Relaxed structures: MgNb4O10

In MgNb4O10, one Nb atom in 8 (site 4 of 4) was replaced by Ti or Zr. All runs used one cell of 30 atoms, in which the atoms and the lattice relaxed.

MgNb4O10 (P1), relaxed in r2SCAN (VASP):
30
Lattice="-2.5953 1.5766 6.2767 5.0348 -5.6127 -0.0237 5.0409 5.6077 0.0067" pbc="T T T"
Mg 5.028 -5.596 -0.023
Mg 5.031 0.014 -0.007
O 5.909 -1.512 0.934
O 5.912 4.098 0.949
O 1.34 1.121 1.077
O 6.378 1.119 1.068
Nb 5.022 -3.124 1.331
Nb 5.025 2.486 1.347
Nb 7.515 -0.411 1.747
Nb 2.477 -0.409 1.756
O 3.377 -2.281 2.129
O 4.025 0.644 2.106
O 9.062 0.641 2.098
O 3.38 3.329 2.144
O 0.777 2.455 3.348
O 5.815 2.453 3.34
O 1.375 -0.254 3.43
O 6.413 -0.257 3.421
Nb 2.33 -2.122 3.89
Nb 2.333 3.489 3.905
Nb -0.176 0.646 4.289
Nb 4.861 0.644 4.281
O 3.353 -3.756 4.514
O 3.845 -0.865 4.465
O 3.356 1.854 4.53
O 3.848 4.745 4.48
O 1.773 -2.008 5.907
O 1.776 3.602 5.922
O 0.6 0.916 5.985
O 5.637 0.913 5.977

MgNb4O10 (P1), relaxed in PBEsol (VASP):
30
Lattice="-2.5843 1.5489 6.244 5.0201 -5.5853 -0.003 5.0405 5.5932 -0.0057" pbc="T T T"
Mg 5.028 0 -0.004
Mg 5.038 5.59 -0.006
O 5.916 -1.516 0.952
O 5.926 4.074 0.951
O 1.353 1.108 1.077
O 6.383 1.112 1.073
Nb 5.011 -3.117 1.359
Nb 5.021 2.472 1.357
Nb 2.48 -0.412 1.739
Nb 7.51 -0.408 1.735
O 3.362 -2.279 2.143
O 4.031 0.645 2.097
O 9.061 0.649 2.093
O 3.373 3.31 2.142
O 0.77 2.437 3.337
O 5.801 2.441 3.332
O 1.383 -0.256 3.403
O 6.413 -0.252 3.398
Nb 2.321 -2.123 3.898
Nb 2.331 3.466 3.896
Nb 4.862 0.639 4.246
Nb -0.169 0.635 4.25
O 3.819 -0.857 4.435
O 3.83 4.733 4.434
O 3.347 -3.736 4.497
O 3.357 1.853 4.496
O 1.78 -2.006 5.887
O 1.79 3.584 5.885
O 0.588 0.9 5.962
O 5.619 0.904 5.957

MgNb4O10 (P1), relaxed in AM05 (SIESTA):
30
Lattice="-2.5933 1.5395 6.2522 5.0395 -5.5979 0.0093 5.071 5.6158 -0.0144" pbc="T T T"
O 5.957 -1.526 0.974
O 5.972 4.081 0.962
O 1.367 1.109 1.082
O 6.422 1.118 1.08
Nb 5.038 -3.128 1.37
Nb 5.054 2.479 1.358
Nb 2.495 -0.412 1.755
Nb 7.55 -0.403 1.753
O 4.059 0.649 2.094
O 9.114 0.658 2.091
O 3.396 3.325 2.141
O 3.38 -2.281 2.153
O 0.778 2.439 3.34
O 5.834 2.447 3.338
O 1.391 -0.263 3.416
O 6.446 -0.254 3.413
Nb 2.329 -2.136 3.902
Nb 2.344 3.471 3.891
Nb -0.171 0.63 4.254
Nb 4.884 0.639 4.251
O 3.827 -0.851 4.438
O 3.843 4.756 4.426
O 3.365 -3.743 4.502
O 3.381 1.864 4.49
O 1.792 -2.015 5.899
O 1.808 3.592 5.888
O 0.576 0.885 5.977
O 5.631 0.894 5.974
Mg 2.454 1.529 6.249
Mg 2.469 7.136 6.237

Ti substituting for Nb (site 4 of 4) in MgNb4O10 (P1), 1 in 8, relaxed in r2SCAN (VASP):
30
Lattice="-2.5591 1.5094 6.2194 5.0054 -5.5714 0.0436 5.0504 5.6017 -0.0188" pbc="T T T"
Mg 0.03 -0.02 0.002
Mg 4.961 0.083 0.114
O 5.903 -1.483 0.92
O 5.886 4.064 0.995
O 1.377 1.096 1.071
O 6.416 1.152 1.08
Nb 5.06 -3.09 1.376
Ti 4.927 2.573 1.447
Nb 7.507 -0.263 1.58
Nb 2.461 -0.471 1.756
O 3.386 -2.31 2.145
O 4.047 0.625 2.089
O 9.084 0.639 2.104
O 3.327 3.427 2.201
O 6.493 -0.354 3.331
O 0.808 2.435 3.348
O 5.791 2.415 3.3
O 1.406 -0.279 3.443
Nb 2.294 -2.177 3.886
Nb 2.352 3.413 4.029
Nb 4.874 0.587 4.149
Nb -0.156 0.591 4.257
O 3.882 -0.898 4.396
O 3.334 -3.781 4.513
O 3.344 1.809 4.519
O 3.873 4.7 4.481
O 1.82 -2.049 5.898
O 5.654 0.911 5.909
O 1.828 3.558 5.898
O 0.608 0.856 5.956

Ti substituting for Nb (site 4 of 4) in MgNb4O10 (P1), 1 in 8, relaxed in PBEsol (VASP):
30
Lattice="-2.5527 1.4901 6.2018 4.9974 -5.546 0.0564 5.0417 5.5756 -0.0282" pbc="T T T"
Mg 4.966 0.062 0.1
O 5.907 -1.496 0.941
O 5.892 4.023 0.999
O 1.38 1.078 1.075
O 6.407 1.141 1.087
Nb 5.036 -3.093 1.405
Ti 4.923 2.545 1.448
Nb 7.496 -0.285 1.576
Nb 2.464 -0.467 1.74
O 4.048 0.624 2.086
O 9.073 0.632 2.112
O 3.365 -2.307 2.16
O 3.327 3.403 2.196
O 6.476 -0.355 3.325
O 0.8 2.416 3.336
O 5.778 2.393 3.296
O 1.412 -0.281 3.42
Nb 2.289 -2.173 3.902
Nb 2.351 3.41 4.017
Nb 4.869 0.587 4.126
Nb -0.143 0.594 4.224
O 3.855 -0.889 4.381
O 3.336 -3.752 4.502
O 3.349 1.807 4.493
O 3.843 4.691 4.454
O 1.823 -2.043 5.886
O 0.594 0.845 5.942
O 5.635 0.895 5.894
O 1.831 3.531 5.881
Mg 2.528 7.02 6.169

Ti substituting for Nb (site 4 of 4) in MgNb4O10 (P1), 1 in 8, relaxed in AM05 (SIESTA):
30
Lattice="-2.5627 1.4814 6.2047 5.0204 -5.5604 0.0692 5.0718 5.5961 -0.0368" pbc="T T T"
Mg 4.988 0.051 0.099
O 5.95 -1.507 0.958
O 5.931 4.024 1.01
O 1.394 1.077 1.082
O 6.445 1.151 1.089
Nb 5.066 -3.104 1.415
Ti 4.949 2.562 1.444
Nb 7.534 -0.275 1.587
Nb 2.484 -0.465 1.756
O 4.077 0.622 2.087
O 9.13 0.635 2.111
O 3.385 -2.313 2.165
O 3.351 3.417 2.192
O 6.514 -0.358 3.336
O 0.81 2.422 3.338
O 5.807 2.396 3.296
O 1.423 -0.287 3.435
Nb 2.294 -2.189 3.901
Nb 2.369 3.41 4.009
Nb 4.896 0.577 4.126
Nb -0.148 0.588 4.223
O 3.87 -0.892 4.383
O 3.356 -3.761 4.5
O 3.373 1.811 4.483
O 3.859 4.711 4.455
O 1.839 -2.054 5.893
O 5.654 0.884 5.903
O 1.848 3.539 5.885
O 0.579 0.833 5.955
Mg 2.545 7.014 6.161

Zr substituting for Nb (site 4 of 4) in MgNb4O10 (P1), 1 in 8, relaxed in r2SCAN (VASP):
30
Lattice="-2.5814 1.5521 6.2996 5.0201 -5.6408 0.0104 5.0471 5.6546 -0.0132" pbc="T T T"
Mg 4.989 0.011 0.03
O 5.899 -1.516 0.912
O 5.918 4.207 0.945
O 6.416 1.1 1.021
O 1.379 1.155 1.118
Nb 5.064 -3.122 1.365
Zr 4.911 2.575 1.469
Nb 7.521 -0.284 1.604
Nb 2.438 -0.477 1.775
O 4.037 0.617 2.134
O 9.066 0.657 2.113
O 3.401 -2.305 2.168
O 3.229 3.5 2.225
O 6.478 -0.36 3.345
O 5.846 2.419 3.385
O 0.786 2.459 3.383
O 1.379 -0.289 3.476
Nb 2.355 -2.15 3.931
Nb 2.292 3.444 4.068
Nb 4.894 0.612 4.218
Nb -0.179 0.592 4.324
O 3.365 -3.798 4.543
O 3.888 -0.881 4.466
O 3.351 1.853 4.533
O 3.836 4.758 4.524
O 1.749 3.518 5.903
O 1.822 -2.052 5.958
O 0.597 0.864 6.016
O 5.661 0.919 5.991
Mg 2.482 -4.034 6.293

Zr substituting for Nb (site 4 of 4) in MgNb4O10 (P1), 1 in 8, relaxed in PBEsol (VASP):
30
Lattice="-2.5752 1.5305 6.2767 5.0103 -5.6166 0.0245 5.04 5.6328 -0.0251" pbc="T T T"
Mg 4.993 -0.01 0.015
O 5.901 -1.526 0.934
O 5.921 4.171 0.931
O 6.406 1.089 1.029
O 1.384 1.136 1.121
Nb 5.045 -3.125 1.395
Zr 4.914 2.552 1.467
Nb 7.512 -0.307 1.594
Nb 2.439 -0.474 1.755
O 4.034 0.61 2.137
O 9.054 0.655 2.114
O 3.383 -2.3 2.182
O 3.23 3.473 2.218
O 6.461 -0.364 3.337
O 1.382 -0.292 3.447
O 0.781 2.439 3.371
O 5.834 2.398 3.381
Nb 2.348 -2.147 3.943
Nb 2.295 3.443 4.052
Nb 4.886 0.609 4.186
Nb -0.168 0.596 4.286
O 3.365 -3.77 4.528
O 3.861 -0.873 4.456
O 3.357 1.853 4.503
O 3.811 4.751 4.488
O 1.825 -2.048 5.944
O 1.751 3.489 5.882
O 0.583 0.855 5.997
O 5.636 0.903 5.972
Mg 2.48 -4.049 6.276

Zr substituting for Nb (site 4 of 4) in MgNb4O10 (P1), 1 in 8, relaxed in AM05 (SIESTA):
30
Lattice="-2.5837 1.5225 6.2807 5.0323 -5.6306 0.0374 5.0699 5.6537 -0.032" pbc="T T T"
Mg 5.01 -0.02 0.021
O 5.964 4.174 0.943
O 5.945 -1.536 0.951
O 6.445 1.102 1.035
O 1.399 1.138 1.13
Nb 5.078 -3.135 1.407
Zr 4.937 2.568 1.471
Nb 7.549 -0.295 1.606
Nb 2.455 -0.477 1.773
O 4.066 0.609 2.128
O 9.112 0.657 2.112
O 3.404 -2.304 2.19
O 3.251 3.491 2.217
O 6.497 -0.365 3.349
O 0.79 2.444 3.374
O 5.867 2.402 3.382
O 1.392 -0.301 3.462
Nb 2.359 -2.163 3.946
Nb 2.309 3.445 4.048
Nb 4.912 0.605 4.188
Nb -0.172 0.586 4.288
O 3.384 -3.782 4.528
O 3.875 -0.872 4.456
O 3.383 1.859 4.493
O 3.827 4.768 4.487
O 1.766 3.499 5.887
O 1.845 -2.056 5.953
O 0.57 0.843 6.009
O 5.654 0.892 5.982
Mg -2.543 1.546 6.258
